Relaxed structures: Nb2AlC

Biaxial strain was applied to Nb2AlC in the (11-20) plane. Positive strain is tensile. Indices refer to the conventional cell of the ordered crystal (P63/mmc). The atoms and the rest of the lattice relaxed, so that the only stress is the imposed one.

Nb2AlC (P63/mmc), -0.8% biaxial strain in the (11-20) plane, relaxed in PBEsol (VASP):
{"group": "Cmcm", "cell": {"a": 3.108, "b": 5.308, "c": 13.73}, "sites": [["Al", "4c", 0, 0.33, 0.25], ["C", "4a", 0, 0, 0], ["Nb", "8f", 0, 0.3341, 0.5895]]}

Nb2AlC (P63/mmc), +0.8% biaxial strain in the (11-20) plane, relaxed in PBEsol (VASP):
{"group": "Cmcm", "cell": {"a": 3.074, "b": 5.394, "c": 13.952}, "sites": [["Al", "4c", 0, 0.3363, 0.75], ["C", "4a", 0, 0, 0], ["Nb", "8f", 0, 0.3327, 0.0886]]}

Nb2AlC (P63/mmc), +1.6% biaxial strain in the (11-20) plane, relaxed in PBEsol (VASP):
{"group": "Cmcm", "cell": {"a": 3.058, "b": 5.437, "c": 14.063}, "sites": [["Al", "4c", 0, 0.3389, 0.75], ["C", "4a", 0, 0, 0], ["Nb", "8f", 0, 0.332, 0.0882]]}

Nb2AlC (P63/mmc), +1.6% biaxial strain in the (11-20) plane, other dimensions held, relaxed in PBEsol (VASP):
{"group": "Cmcm", "cell": {"a": 3.09, "b": 5.437, "c": 14.063}, "sites": [["Al", "4c", 0, 0.3366, 0.75], ["C", "4a", 0, 0, 0], ["Nb", "8f", 0, 0.3326, 0.0878]]}
